Computed properties of CdSnH3F3 (Pmmm)

The starting structure is that of ScF3 (Pm-3m), with Sc replaced by equal parts of Cd and Sn and half of the F replaced by H in one ordered arrangement.

GPAW relaxed the cell in PBEsol, with GPAW's PBE PAW data sets, plane waves to 600 eV, Gaussian smearing of 0.1 eV. A copy was also relaxed with the machine-learned potential SevenNet-l3i5.

Computing times, on virtual CPUs of a shared server
Method | k-points | One run
PBEsol (GPAW) | 9×10×4 | 3.2 min on 2 CPUs
SevenNet-l3i5 | n/a | under 1 s on 1 CPU
One run is the wall time to compute the 8-atom cell from scratch, at fixed geometry with those k-points, plus any analysis of its bands, orbitals and charges, which differs between methods.

A machine-learned potential finds that this structure, once disturbed, distorts and gains at least 42 meV per atom. The density of states is a broadened average over interpolated bands, and can be 20% or more from the value at the Fermi level itself.

The crystal is orthorhombic (Pmmm). Its primitive cell in extended XYZ format, in Å:
8
Lattice="4.0863 0 0 0 3.7089 0 0 0 8.8221" pbc="T T T"
H 0 1.854 0
H 2.043 0 4.411
H 0 1.854 4.411
F 0 0 2.007
F 2.043 0 0
F 0 0 6.815
Cd 0 0 4.411
Sn 0 0 0

Property | PBEsol | SevenNet-l3i5
Formation energy (eV/atom) | −0.935 | −0.915
Volume per atom (Å³) | 16.71 | 18.73
Bulk modulus (GPa) | n/a | 31
Density of states at E_F (states/eV per atom) | 0.12 | n/a

It has no band gap in PBEsol.

At 0 K, SevenNet-l3i5 finds it unstable, with imaginary vibration at the zone centre (down to 193i cm⁻¹).